Relaxed structures: ZnGeCS

In ZnGeCS, every Zn atom was replaced by Mg, Ca or Cd. Each began in the structure of ZnGeCS, and the atoms and the lattice relaxed within its symmetry.

ZnGeCS (Pmm2), relaxed in rev-vdW-DF2 (VASP):
{"group": "Pmm2", "cell": {"a": 3.354, "b": 3.59, "c": 5.25}, "sites": [["C", "1b", 0, 0.5, 0.2542], ["Ge", "1d", 0.5, 0.5, 0.4431], ["S", "1c", 0.5, 0, 0.7362], ["Zn", "1a", 0, 0, 0.0665]]}

ZnGeCS (Pmm2), relaxed in r2SCAN (GPAW):
{"group": "Pmm2", "cell": {"a": 3.342, "b": 3.569, "c": 5.219}, "sites": [["C", "1b", 0, 0.5, 0.2546], ["Ge", "1d", 0.5, 0.5, 0.4434], ["S", "1c", 0.5, 0, 0.7367], ["Zn", "1a", 0, 0, 0.0653]]}

ZnGeCS (Pmm2), relaxed in PBE (CP2K):
{"group": "Pmm2", "cell": {"a": 3.381, "b": 3.62, "c": 5.289}, "sites": [["C", "1b", 0, 0.5, 0.2538], ["Ge", "1d", 0.5, 0.5, 0.4434], ["S", "1c", 0.5, 0, 0.736], ["Zn", "1a", 0, 0, 0.0667]]}

MgGeCS (Pmm2), relaxed in rev-vdW-DF2 (VASP):
{"group": "Pmm2", "cell": {"a": 3.358, "b": 3.652, "c": 5.519}, "sites": [["C", "1b", 0, 0.5, 0.2706], ["Ge", "1d", 0.5, 0.5, 0.4433], ["Mg", "1a", 0, 0, 0.0562], ["S", "1c", 0.5, 0, 0.7299]]}

CaGeCS (Pmm2), unstable to distortion according to a learned potential, relaxed in rev-vdW-DF2 (VASP):
{"group": "Pmm2", "cell": {"a": 3.397, "b": 3.805, "c": 6.115}, "sites": [["C", "1b", 0, 0.5, 0.2969], ["Ca", "1a", 0, 0, 0.0477], ["Ge", "1d", 0.5, 0.5, 0.4473], ["S", "1c", 0.5, 0, 0.7081]]}

CaGeCS (Pmm2), unstable to distortion according to a learned potential, relaxed in PBE (CP2K):
{"group": "Pmm2", "cell": {"a": 3.428, "b": 3.862, "c": 6.137}, "sites": [["C", "1b", 0, 0.5, 0.2967], ["Ca", "1a", 0, 0, 0.0476], ["Ge", "1d", 0.5, 0.5, 0.4479], ["S", "1c", 0.5, 0, 0.7078]]}

CdGeCS (Pmm2), relaxed in rev-vdW-DF2 (VASP):
{"group": "Pmm2", "cell": {"a": 3.372, "b": 3.792, "c": 5.651}, "sites": [["C", "1b", 0, 0.5, 0.2777], ["Cd", "1a", 0, 0, 0.0658], ["Ge", "1d", 0.5, 0.5, 0.4475], ["S", "1c", 0.5, 0, 0.709]]}

CdGeCS (Pmm2), relaxed in r2SCAN (GPAW):
{"group": "Pmm2", "cell": {"a": 3.361, "b": 3.768, "c": 5.634}, "sites": [["C", "1b", 0, 0.5, 0.2784], ["Cd", "1a", 0, 0, 0.0652], ["Ge", "1d", 0.5, 0.5, 0.4477], ["S", "1c", 0.5, 0, 0.7087]]}

CdGeCS (Pmm2), relaxed in PBE (CP2K):
{"group": "Pmm2", "cell": {"a": 3.401, "b": 3.825, "c": 5.696}, "sites": [["C", "1b", 0, 0.5, 0.2773], ["Cd", "1a", 0, 0, 0.0658], ["Ge", "1d", 0.5, 0.5, 0.4476], ["S", "1c", 0.5, 0, 0.7093]]}

CdGeCS (Pmm2), held on the lattice of ZnGeCS, relaxed in PBEsol (GPAW):
{"group": "Pmm2", "cell": {"a": 3.342, "b": 3.563, "c": 5.193}, "sites": [["C", "1b", 0, 0.5, 0.2776], ["Cd", "1a", 0, 0, 0.0584], ["Ge", "1d", 0.5, 0.5, 0.4467], ["S", "1c", 0.5, 0, 0.7173]]}

CdGeCS (Pmm2), held on the lattice of ZnGeCS, relaxed in rev-vdW-DF2 (VASP):
{"group": "Pmm2", "cell": {"a": 3.354, "b": 3.59, "c": 5.25}, "sites": [["C", "1b", 0, 0.5, 0.2809], ["Cd", "1a", 0, 0, 0.0584], ["Ge", "1d", 0.5, 0.5, 0.4463], ["S", "1c", 0.5, 0, 0.7144]]}

CdGeCS (Pmm2), held on the lattice of ZnGeCS, relaxed in PBE (CP2K):
{"group": "Pmm2", "cell": {"a": 3.381, "b": 3.62, "c": 5.289}, "sites": [["C", "1b", 0, 0.5, 0.2801], ["Cd", "1a", 0, 0, 0.059], ["Ge", "1d", 0.5, 0.5, 0.4461], ["S", "1c", 0.5, 0, 0.7148]]}
